Relaxed structures: In4SbAs3

In In4SbAs3, one Sb atom in 4 was replaced by Se or Sn. All runs used one cell of 32 atoms, in which the atoms and the lattice relaxed.

Se substituting for Sb in In4SbAs3 (P-43m), 1 in 4, relaxed in PBEsol (GPAW):
{"group": "I-43m", "cell": {"a": 12.363}, "sites": [["As", "24g", 0.0017, 0.2485, 0.2485], ["In", "8c", 0.1277, 0.1277, 0.8723], ["In", "24g", 0.1281, 0.3698, 0.6302], ["Sb", "6b", 0, 0, 0.5], ["Se", "2a", 0, 0, 0]]}

Sn substituting for Sb in In4SbAs3 (P-43m), 1 in 4, relaxed in PBEsol (GPAW):
{"group": "I-43m", "cell": {"a": 12.37}, "sites": [["As", "24g", 0.0005, 0.2502, 0.7498], ["In", "8c", 0.1274, 0.1274, 0.8726], ["In", "24g", 0.1289, 0.1289, 0.3703], ["Sb", "6b", 0, 0, 0.5], ["Sn", "2a", 0, 0, 0]]}
